Relaxed structures: H2NiSO5

A uniaxial stress strained H2NiSO5 along [001]. Positive strain is tensile. The atoms and the rest of the lattice relaxed, so that the only stress is the imposed one.

H2NiSO5 (C2/c), spin-polarized, relaxed in PBE (VASP):
{"group": "C2/c", "cell": {"a": 6.76, "b": 7.814, "c": 7.492, "beta": 116.38}, "sites": [["H", "8f", 0.0906, 0.4518, 0.2051], ["Ni", "4d", 0.25, 0.25, 0.5], ["O", "4e", 0, 0.377, 0.25], ["O", "8f", 0.0164, 0.1936, 0.5948], ["O", "8f", 0.2026, 0.0258, 0.3406], ["S", "4e", 0, 0.0859, 0.75]]}

H2NiSO5 (C2/c), -1% uniaxial strain along [001], spin-polarized, relaxed in PBE (VASP):
{"group": "C2/c", "cell": {"a": 6.766, "b": 7.84, "c": 7.418, "beta": 116.24}, "sites": [["H", "8f", 0.0902, 0.4515, 0.2043], ["Ni", "4d", 0.25, 0.25, 0.5], ["O", "4e", 0, 0.3769, 0.25], ["O", "8f", 0.0154, 0.1932, 0.593], ["O", "8f", 0.2023, 0.0256, 0.3402], ["S", "4e", 0, 0.0856, 0.75]]}

H2NiSO5 (C2/c), +1% uniaxial strain along [001], spin-polarized, relaxed in PBE (VASP):
{"group": "C2/c", "cell": {"a": 6.755, "b": 7.788, "c": 7.565, "beta": 116.49}, "sites": [["H", "8f", 0.1349, 0.2022, 0.794], ["Ni", "4a", 0, 0, 0], ["O", "4e", 0, 0.127, 0.75], ["O", "8f", 0.1119, 0.2241, 0.1589], ["O", "8f", 0.1708, 0.444, 0.4033], ["S", "4e", 0, 0.3362, 0.25]]}

H2NiSO5 (C2/c), +2% uniaxial strain along [001], spin-polarized, relaxed in PBE (VASP):
{"group": "C2/c", "cell": {"a": 6.751, "b": 7.764, "c": 7.592, "beta": 115.92}, "sites": [["H", "8f", 0.1343, 0.2025, 0.7932], ["Ni", "4a", 0, 0, 0], ["O", "4e", 0, 0.1272, 0.75], ["O", "8f", 0.1118, 0.224, 0.1584], ["O", "8f", 0.1701, 0.4444, 0.4014], ["S", "4e", 0, 0.3365, 0.25]]}

H2NiSO5 (C2/c), +2% uniaxial strain along [001], other dimensions held, spin-polarized, relaxed in PBE (VASP):
{"group": "C2/c", "cell": {"a": 6.787, "b": 7.814, "c": 7.592, "beta": 116.08}, "sites": [["H", "8f", 0.1336, 0.2021, 0.7933], ["Ni", "4a", 0, 0, 0], ["O", "4e", 0, 0.1272, 0.75], ["O", "8f", 0.1101, 0.224, 0.1574], ["O", "8f", 0.1706, 0.4434, 0.4007], ["S", "4e", 0, 0.3359, 0.25]]}
